Relaxed structures: Ti3Ru2Cu

In Ti3Ru2Cu, every Ti atom was replaced by Sc, Nb or Mo. Each began in the structure of Ti3Ru2Cu, and the atoms and the lattice relaxed within its symmetry.

Sc3Ru2Cu (P4/mmm), relaxed in PBEsol:
{"group": "P4/mmm", "cell": {"a": 3.206, "c": 9.397}, "sites": [["Cu", "1d", 0.5, 0.5, 0.5], ["Ru", "2h", 0.5, 0.5, 0.1718], ["Sc", "1a", 0, 0, 0], ["Sc", "2g", 0, 0, 0.3261]]}

Nb3Ru2Cu (P4/mmm), unstable to distortion according to a learned potential, relaxed in PBEsol:
{"group": "P4/mmm", "cell": {"a": 3.258, "c": 8.589}, "sites": [["Cu", "1d", 0.5, 0.5, 0.5], ["Nb", "1a", 0, 0, 0], ["Nb", "2g", 0, 0, 0.3374], ["Ru", "2h", 0.5, 0.5, 0.1709]]}

Mo3Ru2Cu (P4/mmm), relaxed in PBEsol:
{"group": "P4/mmm", "cell": {"a": 2.726, "c": 11.35}, "sites": [["Cu", "1d", 0.5, 0.5, 0.5], ["Mo", "1a", 0, 0, 0], ["Mo", "2g", 0, 0, 0.3347], ["Ru", "2h", 0.5, 0.5, 0.1707]]}

Sc3Ru2Cu (P4/mmm), held on the lattice of Ti3Ru2Cu, relaxed in r2SCAN:
{"group": "P4/mmm", "cell": {"a": 3.064, "c": 9.185}, "sites": [["Cu", "1d", 0.5, 0.5, 0.5], ["Ru", "2h", 0.5, 0.5, 0.1716], ["Sc", "1a", 0, 0, 0], ["Sc", "2g", 0, 0, 0.3306]]}

Sc3Ru2Cu (P4/mmm), held on the lattice of Ti3Ru2Cu, relaxed in PBEsol:
{"group": "P4/mmm", "cell": {"a": 3.044, "c": 9.12}, "sites": [["Cu", "1d", 0.5, 0.5, 0.5], ["Ru", "2h", 0.5, 0.5, 0.1716], ["Sc", "1a", 0, 0, 0], ["Sc", "2g", 0, 0, 0.3308]]}
